LaMn2SiN (Cmcm)

The starting structure is a calculated one, made by putting other elements into a structure from the Materials Project or the Crystallography Open Database and relaxing it with the learned potential PET-OMat.

Method
Our DFT code relaxed the cell in PBEsol, with our DFT code's soft PAW datasets, plane waves to 420 eV, Gaussian smearing of 0.1 eV. That geometry also served for the hybrid HSE06 (our DFT code) and r2SCAN+SOC (VASP).

Computing times, on virtual CPUs of a shared AMD EPYC server
Method | k-points | One run
PBEsol (our DFT code) | 9×9×5 | 80 s on 1 CPU
r2SCAN (VASP) | 9×9×5 | not given
r2SCAN+SOC (VASP) | 9×9×5 | not given
HSE06 (our DFT code) | 9×9×5 | 60 s on 16 CPUs
PBEsol+DMFT (w2dynamics) | 10×10×6 | not given
One run is the wall time to compute the 10-atom cell from scratch, at fixed geometry with those k-points, plus any analysis of its bands, orbitals and charges, which differs between methods. DMFT's k-points and times are for primitive cells, which can have fewer atoms, and one run covers its bands and all the iterations of its loop.

The formation energy's elemental references include antiferromagnetic fcc Mn. HSE06 tends to make a metal's bands too wide and its moments too large, so a GGA is often nearer to measurement. The density of states is a broadened average over interpolated bands, and can be 20% or more from the value at the Fermi level itself. Bulk LaMn2SiN was computed with parallel spins. At its relaxed geometry under PBEsol, the lower of two antiparallel starts ends about 20 meV per magnetic atom lower, so the moment, gap and stability given are not the ground state's.

Properties
Property | Method and value
Formation energy (eV/atom) | PBEsol gives −0.798
Spin moment per atom (μB) | PBEsol gives 0.48, HSE06 gives 1.29, r2SCAN+SOC gives 0.87
Volume per atom (Å³) | PBEsol gives 14.04
Bulk modulus (GPa) | PBEsol gives 158
Density of states at E_F (states/eV per atom) | PBEsol gives 0.67, HSE06 gives 0.29, r2SCAN+SOC gives 0.76
Shear modulus (GPa) | PBEsol gives 79

It has no band gap in PBEsol, and the states at the Fermi level are mainly Mn d. It has none in HSE06 either. Dynamical mean-field theory (PBEsol+DMFT in w2dynamics; U = 6.8 eV and J = 0.76 eV on Mn d; a static U of 6 eV on N p; no 4f states) describes the paramagnet at 600 K. Such results depend on U and J, and some true Mott insulators stay metals. The paramagnet is a metal whose quasiparticles are damped, so its mass enhancement is rough. It has a mass enhancement of 3.1 and unscreened d moments of up to 1.5 μB.

Stability
At 0 K, PBEsol finds no imaginary vibration at the zone centre.

Structure
Orthorhombic, Cmcm (No. 63), with a = 3.805 Å, b = 10.634 Å, c = 6.941 Å
N 4a (0, 0, 0)
Si 4c (0, 0.2699, 1/4)
Mn 8f (0, 0.1659, 0.561)
La 4c (0, 0.5483, 1/4)